Relaxed structures: Y3AlN

Films of Y3AlN with (110) faces were cut to different thicknesses. Each has the bulk's composition, and bare surfaces. Indices refer to the conventional cell of the ordered crystal (Cmcm). The in-plane lattice was held at the bulk's, and all atoms relaxed.

The (110) surface of Y3AlN (Cmcm), 6.8 Å film, relaxed in r2SCAN:
20
Lattice="9.6378 0 0 0 6.6115 0 0 0 18.9378" pbc="T T F"
Y 0 5.833 6.504
Y 4.819 5.833 6.504
Y 2.409 1.359 7.528
Y 7.228 1.359 7.528
N 0 1.08 7.722
N 4.819 1.08 7.722
Al 2.409 4.766 8.046
Al 7.228 4.766 8.046
Y 0 3.069 9.16
Y 4.819 3.069 9.16
Y 0 6.442 9.778
Y 4.819 6.442 9.778
Al 2.409 4.744 10.892
Al 7.228 4.744 10.892
N 0 1.819 11.216
N 4.819 1.819 11.216
Y 2.409 1.54 11.41
Y 7.228 1.54 11.41
Y 0 3.678 12.434
Y 4.819 3.678 12.434

The (110) surface of Y3AlN (Cmcm), 6.8 Å film, relaxed in PBEsol:
20
Lattice="9.6089 0 0 0 6.518 0 0 0 18.9378" pbc="T T F"
Y 0 5.746 6.532
Y 4.805 5.746 6.532
Y 2.402 1.319 7.578
Y 7.207 1.319 7.578
N 0 1.054 7.743
N 4.804 1.054 7.743
Al 2.402 4.687 8.062
Al 7.207 4.687 8.062
Y 0 3.024 9.147
Y 4.804 3.024 9.147
Y 0 6.352 9.791
Y 4.805 6.352 9.791
Al 2.402 4.69 10.876
Al 7.207 4.69 10.876
N 0 1.804 11.194
N 4.804 1.804 11.194
Y 2.402 1.539 11.36
Y 7.207 1.539 11.36
Y 0 3.631 12.406
Y 4.804 3.631 12.406

The (110) surface of Y3AlN (Cmcm), 10.2 Å film, relaxed in r2SCAN:
30
Lattice="9.6378 0 0 0 6.6115 0 0 0 22.3311" pbc="T T F"
Y 5.196 5.634 6.56
Y 9.261 5.634 6.56
Al 2.409 4.282 7.183
Y 7.228 1.468 7.471
Y 2.409 0.671 7.658
N 4.883 0.817 7.784
N 9.574 0.817 7.784
Al 7.228 4.404 8.453
Y 0.35 2.899 8.988
Y 4.469 2.899 8.988
Y 5.297 6.483 9.904
Y 9.159 6.483 9.904
Al 2.409 5.08 10.01
Y 7.228 2.514 11.031
N 0 1.933 11.166
N 4.819 1.933 11.166
Y 2.409 1.352 11.3
Al 7.228 5.397 12.321
Y 0.479 3.994 12.427
Y 4.34 3.994 12.427
Y 5.169 0.966 13.343
Y 9.288 0.966 13.343
Al 2.409 6.073 13.879
N 0.064 3.049 14.547
N 4.755 3.049 14.547
Y 7.228 3.195 14.673
Y 2.409 2.398 14.86
Al 7.228 6.195 15.148
Y 0.377 4.844 15.771
Y 4.442 4.844 15.771

The (110) surface of Y3AlN (Cmcm), 10.2 Å film, relaxed in PBEsol:
30
Lattice="9.6089 0 0 0 6.518 0 0 0 22.3311" pbc="T T F"
Y 5.154 5.559 6.62
Y 9.26 5.559 6.62
Al 2.402 4.207 7.253
Y 7.207 1.419 7.573
Y 2.402 0.658 7.749
N 4.865 0.811 7.833
N 9.548 0.811 7.833
Al 7.207 4.385 8.516
Y 0.327 2.875 9.01
Y 4.477 2.875 9.01
Y 5.249 6.391 9.945
Y 9.164 6.391 9.945
Al 2.402 4.998 10.068
Y 7.207 2.448 11.038
N 0 1.906 11.166
N 4.804 1.906 11.166
Y 2.402 1.363 11.293
Al 7.207 5.331 12.263
Y 0.445 3.938 12.386
Y 4.36 3.938 12.386
Y 5.132 0.936 13.321
Y 9.282 0.936 13.321
Al 2.402 5.945 13.815
N 0.06 3 14.498
N 4.744 3 14.498
Y 7.207 3.153 14.582
Y 2.402 2.392 14.758
Al 7.207 6.122 15.078
Y 0.349 4.771 15.711
Y 4.455 4.771 15.711

The (110) surface of Y3AlN (Cmcm), 13.6 Å film, relaxed in r2SCAN:
40
Lattice="9.6378 0 0 0 6.6115 0 0 0 25.7244" pbc="T T F"
Y 5.205 5.654 6.525
Y 9.252 5.654 6.525
Al 2.409 4.324 7.209
Y 7.228 1.479 7.445
Y 2.409 0.703 7.615
N 4.875 0.849 7.73
N 9.581 0.849 7.73
Al 7.228 4.46 8.511
Y 0.338 2.93 8.971
Y 4.481 2.93 8.971
Y 5.228 6.496 9.851
Y 9.229 6.496 9.851
Al 2.409 5.069 10.081
Y 7.228 2.448 10.988
N 0.004 1.912 11.125
N 4.815 1.912 11.125
Y 2.409 1.386 11.273
Al 7.228 5.369 12.002
Y 0.448 3.931 12.429
Y 4.371 3.931 12.429
Y 5.267 0.901 13.296
Y 9.19 0.901 13.296
Al 2.409 6.075 13.722
Y 7.228 3.446 14.451
N 4.823 2.92 14.599
N 9.634 2.92 14.599
Y 2.409 2.385 14.736
Al 7.228 6.375 15.644
Y 0.409 4.948 15.873
Y 4.41 4.948 15.873
Y 5.157 1.903 16.754
Y 9.3 1.903 16.754
Al 2.409 0.372 17.213
N 0.057 3.983 17.994
N 4.762 3.983 17.994
Y 7.228 4.129 18.109
Y 2.409 3.353 18.279
Al 7.228 0.508 18.515
Y 0.386 5.79 19.199
Y 4.433 5.79 19.199

The (110) surface of Y3AlN (Cmcm), 13.6 Å film, relaxed in PBEsol:
40
Lattice="9.6089 0 0 0 6.518 0 0 0 25.7244" pbc="T T F"
Y 5.152 5.585 6.621
Y 9.262 5.585 6.621
Al 2.402 4.245 7.328
Y 7.207 1.418 7.583
Y 2.402 0.684 7.771
N 4.862 0.836 7.832
N 9.552 0.836 7.832
Al 7.207 4.434 8.578
Y 0.305 2.904 9.027
Y 4.5 2.904 9.027
Y 5.193 6.393 9.934
Y 9.221 6.393 9.934
Al 2.402 4.992 10.18
Y 7.207 2.405 11.02
N 4.807 1.9 11.16
N 9.606 1.9 11.16
Y 2.402 1.427 11.268
Al 7.207 5.315 12.072
Y 0.41 3.881 12.424
Y 4.395 3.881 12.424
Y 5.214 0.883 13.3
Y 9.199 0.883 13.3
Al 2.402 5.967 13.652
Y 7.207 3.337 14.456
N 0.003 2.864 14.565
N 4.802 2.864 14.565
Y 2.402 2.359 14.704
Al 7.207 6.29 15.544
Y 0.388 4.888 15.79
Y 4.416 4.888 15.79
Y 5.109 1.86 16.697
Y 9.304 1.86 16.697
Al 2.402 0.33 17.147
N 0.057 3.928 17.892
N 4.747 3.928 17.892
Y 7.207 4.08 17.954
Y 2.402 3.346 18.141
Al 7.207 0.519 18.397
Y 0.347 5.697 19.103
Y 4.457 5.697 19.103
